Relaxed structures: InTeI

Sheets with different numbers of (100) layers were taken from layered InTeI, stacked as in the bulk. Each sheet stands free in vacuum, and its atoms and in-plane lattice relaxed.

InTeI (P21/c), relaxed in r2SCAN+D3(BJ) (VASP):
{"group": "P2_1/c", "cell": {"a": 8.141, "b": 7.75, "c": 8.424, "beta": 117.03}, "sites": [["I", "4e", 0.337, 0.1111, 0.101], ["In", "4e", 0.0353, 0.1957, 0.3893], ["Te", "4e", 0.1885, 0.6401, 0.9339]]}

InTeI (P21/c), relaxed in PBE+D3(BJ) (GPAW):
{"group": "P2_1/c", "cell": {"a": 7.879, "b": 7.668, "c": 8.438, "beta": 117.32}, "sites": [["I", "4e", 0.3407, 0.1027, 0.106], ["In", "4e", 0.03, 0.1977, 0.3871], ["Te", "4e", 0.202, 0.637, 0.9379]]}

A sheet of InTeI (P21/c), 1 layer, relaxed in r2SCAN+D3(BJ) (VASP):
12
Lattice="8.3441 0 0 0 7.7996 0 0 0 17.7885" pbc="T T F"
I 7.859 0.846 6.417
I 3.686 3.054 6.417
Te 7.111 4.993 7.537
Te 2.939 6.707 7.537
In 3.109 1.53 8.605
In 7.281 2.37 8.605
In 1.063 5.43 9.184
In 5.235 6.27 9.184
Te 5.405 1.093 10.252
Te 1.233 2.807 10.252
I 4.658 4.746 11.372
I 0.486 6.953 11.372

A sheet of InTeI (P21/c), 1 layer, relaxed in PBE+D3(BJ) (GPAW):
12
Lattice="8.2849 0 0 0 7.7274 0 0 0 17.7885" pbc="T T F"
I 7.809 0.766 6.438
I 3.666 3.097 6.438
Te 7.059 4.924 7.491
Te 2.917 6.667 7.491
In 3.093 1.536 8.629
In 7.236 2.327 8.629
In 1.049 5.4 9.159
In 5.192 6.191 9.159
Te 5.368 1.06 10.298
Te 1.225 2.804 10.298
I 4.619 4.63 11.35
I 0.476 6.961 11.35

A sheet of InTeI (P21/c), 2 layers, relaxed in r2SCAN+D3(BJ) (VASP):
24
Lattice="8.3893 0 0 0 7.7831 0 0 0 24.8119" pbc="T T F"
I 7.894 0.833 6.331
I 3.699 3.058 6.331
Te 7.131 4.966 7.435
Te 2.937 6.709 7.435
In 3.122 1.54 8.523
In 7.317 2.352 8.523
In 1.06 5.399 9.055
In 5.255 6.276 9.055
Te 5.422 1.099 10.161
Te 1.228 2.793 10.161
I 4.563 4.766 11.227
I 0.368 6.908 11.227
I 3.23 0.875 13.585
I 7.424 3.017 13.585
Te 2.37 4.99 14.651
Te 6.565 6.684 14.651
In 6.733 1.507 15.757
In 2.538 2.384 15.757
In 4.67 5.431 16.289
In 0.476 6.244 16.289
Te 0.661 1.074 17.377
Te 4.856 2.817 17.377
I 8.288 4.725 18.48
I 4.093 6.95 18.48

A sheet of InTeI (P21/c), 2 layers, relaxed in PBE+D3(BJ) (GPAW):
24
Lattice="8.3473 0 0 0 7.6971 0 0 0 24.8119" pbc="T T F"
I 7.875 0.757 6.406
I 3.701 3.092 6.406
Te 7.099 4.891 7.455
Te 2.926 6.655 7.455
In 3.122 1.547 8.607
In 7.296 2.301 8.607
In 1.054 5.354 9.096
In 5.227 6.192 9.096
Te 5.402 1.074 10.27
Te 1.228 2.774 10.27
I 4.518 4.655 11.271
I 0.344 6.891 11.271
I 3.235 0.806 13.541
I 7.409 3.042 13.541
Te 2.352 4.923 14.542
Te 6.525 6.623 14.542
In 6.7 1.506 15.716
In 2.526 2.343 15.716
In 4.631 5.396 16.205
In 0.458 6.15 16.205
Te 0.654 1.043 17.357
Te 4.828 2.806 17.357
I 8.226 4.606 18.406
I 4.052 6.94 18.406
